Relaxed structures: MgTe

One point defect at a time was put into MgTe: Mg vacancy; Te vacancy; Li interstitial. The perfect cell has 36 atoms. Its lattice was held, and the atoms relaxed.

A neutral Li interstitial in MgTe (P63mc), 36-atom cell, spin-polarized, relaxed in r2SCAN (VASP):
{"group": "R3m", "cell": {"a": 13.718, "c": 22.355}, "sites": [["Li", "3a", 0, 0, 0.0863], ["Mg", "9b", 0.1064, 0.5532, 0.8359], ["Mg", "9b", 0.11, 0.555, 0.169], ["Mg", "9b", 0.1106, 0.2212, 0.8293], ["Mg", "9b", 0.2012, 0.1006, 0.9967], ["Mg", "9b", 0.2193, 0.1096, 0.6644], ["Mg", "9b", 0.2194, 0.1097, 0.3339], ["Te", "9b", 0.1003, 0.5501, 0.6195], ["Te", "9b", 0.103, 0.5515, 0.2937], ["Te", "9b", 0.1105, 0.5552, 0.9598], ["Te", "9b", 0.2192, 0.1096, 0.1239], ["Te", "9b", 0.2204, 0.1102, 0.4594], ["Te", "9b", 0.2215, 0.443, 0.4566]]}
